Relaxed structures: YSc2Rh3

In YSc2Rh3, one Rh atom in 12 (13-fold site) was replaced by Ir or Au. All runs used one cell of 24 atoms, in which the atoms and the lattice relaxed.

YSc2Rh3 (P4/mmm), relaxed in r2SCAN:
{"group": "P4/mmm", "cell": {"a": 3.253, "c": 9.996}, "sites": [["Rh", "1d", 0.5, 0.5, 0.5], ["Rh", "2h", 0.5, 0.5, 0.1842], ["Sc", "2g", 0, 0, 0.3396], ["Y", "1a", 0, 0, 0]]}

YSc2Rh3 (P4/mmm), relaxed in PBEsol:
{"group": "P4/mmm", "cell": {"a": 3.224, "c": 9.925}, "sites": [["Rh", "1d", 0.5, 0.5, 0.5], ["Rh", "2h", 0.5, 0.5, 0.184], ["Sc", "2g", 0, 0, 0.3397], ["Y", "1a", 0, 0, 0]]}

YSc2Rh3 (P4/mmm), relaxed in r2SCAN+D3(BJ):
{"group": "P4/mmm", "cell": {"a": 3.234, "c": 9.948}, "sites": [["Rh", "1d", 0.5, 0.5, 0.5], ["Rh", "2h", 0.5, 0.5, 0.1841], ["Sc", "2g", 0, 0, 0.3397], ["Y", "1a", 0, 0, 0]]}

YSc2Rh3 (P4/mmm), relaxed in HSE06:
{"group": "P4/mmm", "cell": {"a": 3.262, "c": 9.902}, "sites": [["Rh", "1d", 0.5, 0.5, 0.5], ["Rh", "2h", 0.5, 0.5, 0.1824], ["Sc", "2g", 0, 0, 0.3391], ["Y", "1a", 0, 0, 0]]}

YSc2Rh3 (P4/mmm), relaxed in HSEsol:
{"group": "P4/mmm", "cell": {"a": 3.231, "c": 9.821}, "sites": [["Rh", "1d", 0.5, 0.5, 0.5], ["Rh", "2h", 0.5, 0.5, 0.1826], ["Sc", "2g", 0, 0, 0.3392], ["Y", "1a", 0, 0, 0]]}

Ir substituting for Rh (13-fold site) in YSc2Rh3 (P4/mmm), 1 in 12, relaxed in r2SCAN:
{"group": "I4mm", "cell": {"a": 6.502, "c": 20.028}, "sites": [["Ir", "2a", 0, 0, 0.3418], ["Rh", "2a", 0, 0, 0.0001], ["Rh", "2a", 0, 0, 0.1574], ["Rh", "2a", 0, 0, 0.5003], ["Rh", "2a", 0, 0, 0.6575], ["Rh", "2a", 0, 0, 0.8422], ["Rh", "4b", 0, 0.5, 0.0001], ["Rh", "4b", 0, 0.5, 0.1578], ["Rh", "4b", 0, 0.5, 0.3424], ["Sc", "8c", 0.2496, 0.2496, 0.4197], ["Sc", "8c", 0.25, 0.25, 0.0802], ["Y", "8c", 0.2498, 0.2498, 0.2501]]}

Ir substituting for Rh (13-fold site) in YSc2Rh3 (P4/mmm), 1 in 12, relaxed in PBEsol:
{"group": "I4mm", "cell": {"a": 6.444, "c": 19.885}, "sites": [["Ir", "2a", 0, 0, 0.3417], ["Rh", "2a", 0, 0, 0.0002], ["Rh", "2a", 0, 0, 0.1576], ["Rh", "2a", 0, 0, 0.5002], ["Rh", "2a", 0, 0, 0.6577], ["Rh", "2a", 0, 0, 0.842], ["Rh", "4b", 0, 0.5, 0.0001], ["Rh", "4b", 0, 0.5, 0.1579], ["Rh", "4b", 0, 0.5, 0.3423], ["Sc", "8c", 0.2497, 0.2497, 0.4198], ["Sc", "8c", 0.25, 0.25, 0.0801], ["Y", "8c", 0.2499, 0.2499, 0.2501]]}

Ir substituting for Rh (13-fold site) in YSc2Rh3 (P4/mmm), 1 in 12, relaxed in r2SCAN+D3(BJ):
{"group": "I4mm", "cell": {"a": 6.462, "c": 19.936}, "sites": [["Ir", "2a", 0, 0, 0.3418], ["Rh", "2a", 0, 0, 0.0002], ["Rh", "2a", 0, 0, 0.1575], ["Rh", "2a", 0, 0, 0.5003], ["Rh", "2a", 0, 0, 0.6576], ["Rh", "2a", 0, 0, 0.8422], ["Rh", "4b", 0, 0.5, 0.0001], ["Rh", "4b", 0, 0.5, 0.1578], ["Rh", "4b", 0, 0.5, 0.3423], ["Sc", "8c", 0.2497, 0.2497, 0.4198], ["Sc", "8c", 0.25, 0.25, 0.0801], ["Y", "8c", 0.2499, 0.2499, 0.2501]]}

Ir substituting for Rh (13-fold site) in YSc2Rh3 (P4/mmm), 1 in 12, relaxed in HSE06:
{"group": "I4mm", "cell": {"a": 6.514, "c": 19.863}, "sites": [["Ir", "2a", 0, 0, 0.3413], ["Rh", "2a", 0, 0, 0.0003], ["Rh", "2a", 0, 0, 0.1585], ["Rh", "2a", 0, 0, 0.5001], ["Rh", "2a", 0, 0, 0.6582], ["Rh", "2a", 0, 0, 0.8414], ["Rh", "4b", 0, 0.5, 0.0002], ["Rh", "4b", 0, 0.5, 0.1586], ["Rh", "4b", 0, 0.5, 0.3414], ["Sc", "8c", 0.2497, 0.2497, 0.4196], ["Sc", "8c", 0.25, 0.25, 0.5804], ["Y", "8c", 0.2499, 0.2499, 0.25]]}

Ir substituting for Rh (13-fold site) in YSc2Rh3 (P4/mmm), 1 in 12, relaxed in HSEsol:
{"group": "I4mm", "cell": {"a": 6.449, "c": 19.72}, "sites": [["Ir", "2a", 0, 0, 0.3413], ["Rh", "2a", 0, 0, 0.0004], ["Rh", "2a", 0, 0, 0.1584], ["Rh", "2a", 0, 0, 0.5001], ["Rh", "2a", 0, 0, 0.658], ["Rh", "2a", 0, 0, 0.8416], ["Rh", "4b", 0, 0.5, 0.0002], ["Rh", "4b", 0, 0.5, 0.1584], ["Rh", "4b", 0, 0.5, 0.3416], ["Sc", "8c", 0.2498, 0.2498, 0.4197], ["Sc", "8c", 0.25, 0.25, 0.0803], ["Y", "8c", 0.25, 0.25, 0.75]]}

Au substituting for Rh (13-fold site) in YSc2Rh3 (P4/mmm), 1 in 12, relaxed in r2SCAN:
{"group": "I4mm", "cell": {"a": 6.511, "c": 20.244}, "sites": [["Au", "2a", 0, 0, 0.3449], ["Rh", "2a", 0, 0, 0.0002], ["Rh", "2a", 0, 0, 0.1559], ["Rh", "2a", 0, 0, 0.5004], ["Rh", "2a", 0, 0, 0.6575], ["Rh", "2a", 0, 0, 0.8418], ["Rh", "4b", 0, 0.5, 0.0001], ["Rh", "4b", 0, 0.5, 0.1569], ["Rh", "4b", 0, 0.5, 0.3427], ["Sc", "8c", 0.2452, 0.2452, 0.9214], ["Sc", "8c", 0.2496, 0.2496, 0.5801], ["Y", "8c", 0.2489, 0.2489, 0.7484]]}

Au substituting for Rh (13-fold site) in YSc2Rh3 (P4/mmm), 1 in 12, relaxed in PBEsol:
{"group": "I4mm", "cell": {"a": 6.457, "c": 20.073}, "sites": [["Au", "2a", 0, 0, 0.3448], ["Rh", "2a", 0, 0, 0.0003], ["Rh", "2a", 0, 0, 0.1561], ["Rh", "2a", 0, 0, 0.5003], ["Rh", "2a", 0, 0, 0.6575], ["Rh", "2a", 0, 0, 0.8416], ["Rh", "4b", 0, 0.5, 0.0002], ["Rh", "4b", 0, 0.5, 0.1571], ["Rh", "4b", 0, 0.5, 0.3426], ["Sc", "8c", 0.2452, 0.2452, 0.9214], ["Sc", "8c", 0.2495, 0.2495, 0.5801], ["Y", "8c", 0.2488, 0.2488, 0.7485]]}

Au substituting for Rh (13-fold site) in YSc2Rh3 (P4/mmm), 1 in 12, relaxed in r2SCAN+D3(BJ):
{"group": "I4mm", "cell": {"a": 6.472, "c": 20.144}, "sites": [["Au", "2a", 0, 0, 0.3449], ["Rh", "2a", 0, 0, 0.0003], ["Rh", "2a", 0, 0, 0.1559], ["Rh", "2a", 0, 0, 0.5003], ["Rh", "2a", 0, 0, 0.6574], ["Rh", "2a", 0, 0, 0.8418], ["Rh", "4b", 0, 0.5, 0.0002], ["Rh", "4b", 0, 0.5, 0.157], ["Rh", "4b", 0, 0.5, 0.3427], ["Sc", "8c", 0.2453, 0.2453, 0.9214], ["Sc", "8c", 0.2496, 0.2496, 0.58], ["Y", "8c", 0.2489, 0.2489, 0.7485]]}

Au substituting for Rh (13-fold site) in YSc2Rh3 (P4/mmm), 1 in 12, relaxed in HSE06:
{"group": "I4mm", "cell": {"a": 6.496, "c": 20.271}, "sites": [["Au", "2a", 0, 0, 0.3451], ["Rh", "2a", 0, 0, 0.156], ["Rh", "2a", 0, 0, 0.5004], ["Rh", "2a", 0, 0, 0.6581], ["Rh", "2a", 0, 0, 0.8413], ["Rh", "2a", 0, 0, 0], ["Rh", "4b", 0, 0.5, 0.0001], ["Rh", "4b", 0, 0.5, 0.1573], ["Rh", "4b", 0, 0.5, 0.3424], ["Sc", "8c", 0.245, 0.245, 0.9214], ["Sc", "8c", 0.2496, 0.2496, 0.5802], ["Y", "8c", 0.2491, 0.2491, 0.7482]]}

Au substituting for Rh (13-fold site) in YSc2Rh3 (P4/mmm), 1 in 12, relaxed in HSEsol:
{"group": "I4mm", "cell": {"a": 6.431, "c": 20.114}, "sites": [["Au", "2a", 0, 0, 0.3453], ["Rh", "2a", 0, 0, 0], ["Rh", "2a", 0, 0, 0.1558], ["Rh", "2a", 0, 0, 0.5004], ["Rh", "2a", 0, 0, 0.6579], ["Rh", "2a", 0, 0, 0.8414], ["Rh", "4b", 0, 0.5, 0.0001], ["Rh", "4b", 0, 0.5, 0.1571], ["Rh", "4b", 0, 0.5, 0.3425], ["Sc", "8c", 0.2451, 0.2451, 0.9214], ["Sc", "8c", 0.2496, 0.2496, 0.5802], ["Y", "8c", 0.2492, 0.2492, 0.7483]]}
